Relaxed structures: Sr3Fe2O4Cl2

In Sr3Fe2O4Cl2, every Cl atom was replaced by F, Br or I. Each began in the structure of Sr3Fe2O4Cl2, and the atoms and the lattice relaxed within its symmetry.

Sr3Fe2O4Cl2 (I4/mmm), spin-polarized, relaxed in HSE06:
{"group": "I4/mmm", "cell": {"a": 4.014, "c": 22.181}, "sites": [["Cl", "4e", 0, 0, 0.299], ["Fe", "4e", 0, 0, 0.4359], ["O", "8g", 0, 0.5, 0.0752], ["Sr", "2a", 0, 0, 0], ["Sr", "4e", 0, 0, 0.1497]]}

Sr3Fe2O4Cl2 (I4/mmm), spin-polarized, relaxed in HSEsol:
{"group": "I4/mmm", "cell": {"a": 3.977, "c": 21.708}, "sites": [["Cl", "4e", 0, 0, 0.298], ["Fe", "4e", 0, 0, 0.4356], ["O", "8g", 0, 0.5, 0.0757], ["Sr", "2a", 0, 0, 0], ["Sr", "4e", 0, 0, 0.1509]]}

Sr3Fe2O4F2 (I4/mmm), spin-polarized, unstable to distortion according to a learned potential, relaxed in PBEsol (doubtful: two programs disagree under PBEsol):
{"group": "I4/mmm", "cell": {"a": 3.802, "c": 20.324}, "sites": [["F", "4e", 0, 0, 0.2902], ["Fe", "4e", 0, 0, 0.4205], ["O", "8g", 0, 0.5, 0.0866], ["Sr", "2a", 0, 0, 0], ["Sr", "4e", 0, 0, 0.1693]]}

Sr3Fe2O4F2 (I4/mmm), spin-polarized, unstable to distortion according to a learned potential, relaxed in r2SCAN+rVV10:
{"group": "I4/mmm", "cell": {"a": 3.919, "c": 19.698}, "sites": [["F", "4e", 0, 0, 0.2926], ["Fe", "4e", 0, 0, 0.4276], ["O", "8g", 0, 0.5, 0.0855], ["Sr", "2a", 0, 0, 0], ["Sr", "4e", 0, 0, 0.1687]]}

Sr3Fe2O4F2 (I4/mmm), spin-polarized, unstable to distortion according to a learned potential, relaxed in HSE06:
{"group": "I4/mmm", "cell": {"a": 3.964, "c": 19.742}, "sites": [["F", "4e", 0, 0, 0.292], ["Fe", "4e", 0, 0, 0.4269], ["O", "8g", 0, 0.5, 0.0856], ["Sr", "2a", 0, 0, 0], ["Sr", "4e", 0, 0, 0.168]]}

Sr3Fe2O4F2 (I4/mmm), spin-polarized, unstable to distortion according to a learned potential, relaxed in HSEsol:
{"group": "I4/mmm", "cell": {"a": 3.926, "c": 19.46}, "sites": [["F", "4e", 0, 0, 0.2927], ["Fe", "4e", 0, 0, 0.427], ["O", "8g", 0, 0.5, 0.0856], ["Sr", "2a", 0, 0, 0], ["Sr", "4e", 0, 0, 0.1682]]}

Sr3Fe2O4Br2 (I4/mmm), spin-polarized, relaxed in PBEsol:
{"group": "I4/mmm", "cell": {"a": 3.908, "c": 24.563}, "sites": [["Br", "4e", 0, 0, 0.3048], ["Fe", "4e", 0, 0, 0.4354], ["O", "8g", 0, 0.5, 0.0695], ["Sr", "2a", 0, 0, 0], ["Sr", "4e", 0, 0, 0.1372]]}

Sr3Fe2O4Br2 (I4/mmm), spin-polarized, relaxed in r2SCAN+rVV10:
{"group": "I4/mmm", "cell": {"a": 4.007, "c": 23.358}, "sites": [["Br", "4e", 0, 0, 0.3016], ["Fe", "4e", 0, 0, 0.4398], ["O", "8g", 0, 0.5, 0.0707], ["Sr", "2a", 0, 0, 0], ["Sr", "4e", 0, 0, 0.1412]]}

Sr3Fe2O4Br2 (I4/mmm), spin-polarized, relaxed in HSEsol:
{"group": "I4/mmm", "cell": {"a": 3.987, "c": 23.478}, "sites": [["Br", "4e", 0, 0, 0.3038], ["Fe", "4e", 0, 0, 0.4401], ["O", "8g", 0, 0.5, 0.0699], ["Sr", "2a", 0, 0, 0], ["Sr", "4e", 0, 0, 0.1391]]}

Sr3Fe2O4I2 (I4/mmm), spin-polarized, relaxed in PBEsol:
{"group": "I4/mmm", "cell": {"a": 3.936, "c": 27.044}, "sites": [["Fe", "4e", 0, 0, 0.4415], ["I", "4e", 0, 0, 0.3111], ["O", "8g", 0, 0.5, 0.0627], ["Sr", "2a", 0, 0, 0], ["Sr", "4e", 0, 0, 0.1237]]}

Sr3Fe2O4I2 (I4/mmm), spin-polarized, relaxed in r2SCAN+rVV10:
{"group": "I4/mmm", "cell": {"a": 4.031, "c": 26.269}, "sites": [["Fe", "4e", 0, 0, 0.4462], ["I", "4e", 0, 0, 0.31], ["O", "8g", 0, 0.5, 0.0626], ["Sr", "2a", 0, 0, 0], ["Sr", "4e", 0, 0, 0.1249]]}

Sr3Fe2O4I2 (I4/mmm), spin-polarized, relaxed in HSEsol:
{"group": "I4/mmm", "cell": {"a": 4.008, "c": 26.463}, "sites": [["Fe", "4e", 0, 0, 0.4467], ["I", "4e", 0, 0, 0.3129], ["O", "8g", 0, 0.5, 0.0617], ["Sr", "2a", 0, 0, 0], ["Sr", "4e", 0, 0, 0.1228]]}

Sr3Fe2O4Br2 (I4/mmm), held on the lattice of Sr3Fe2O4Cl2, spin-polarized, relaxed in r2SCAN:
{"group": "I4/mmm", "cell": {"a": 4.003, "c": 22.089}, "sites": [["Br", "4e", 0, 0, 0.2977], ["Fe", "4e", 0, 0, 0.4381], ["O", "8g", 0, 0.5, 0.0732], ["Sr", "2a", 0, 0, 0], ["Sr", "4e", 0, 0, 0.1465]]}

Sr3Fe2O4Br2 (I4/mmm), held on the lattice of Sr3Fe2O4Cl2, spin-polarized, relaxed in PBEsol:
{"group": "I4/mmm", "cell": {"a": 3.903, "c": 22.388}, "sites": [["Br", "4e", 0, 0, 0.2965], ["Fe", "4e", 0, 0, 0.4345], ["O", "8g", 0, 0.5, 0.0733], ["Sr", "2a", 0, 0, 0], ["Sr", "4e", 0, 0, 0.146]]}

Sr3Fe2O4Br2 (I4/mmm), held on the lattice of Sr3Fe2O4Cl2, spin-polarized, relaxed in r2SCAN+rVV10:
{"group": "I4/mmm", "cell": {"a": 3.99, "c": 21.853}, "sites": [["Br", "4e", 0, 0, 0.2973], ["Fe", "4e", 0, 0, 0.438], ["O", "8g", 0, 0.5, 0.0735], ["Sr", "2a", 0, 0, 0], ["Sr", "4e", 0, 0, 0.1472]]}

Sr3Fe2O4Br2 (I4/mmm), held on the lattice of Sr3Fe2O4Cl2, spin-polarized, relaxed in HSE06:
{"group": "I4/mmm", "cell": {"a": 4.014, "c": 22.186}, "sites": [["Br", "4e", 0, 0, 0.298], ["Fe", "4e", 0, 0, 0.4376], ["O", "8g", 0, 0.5, 0.0732], ["Sr", "2a", 0, 0, 0], ["Sr", "4e", 0, 0, 0.1458]]}

Sr3Fe2O4Br2 (I4/mmm), held on the lattice of Sr3Fe2O4Cl2, spin-polarized, relaxed in HSEsol:
{"group": "I4/mmm", "cell": {"a": 3.977, "c": 21.708}, "sites": [["Br", "4e", 0, 0, 0.2973], ["Fe", "4e", 0, 0, 0.4373], ["O", "8g", 0, 0.5, 0.0737], ["Sr", "2a", 0, 0, 0], ["Sr", "4e", 0, 0, 0.1469]]}
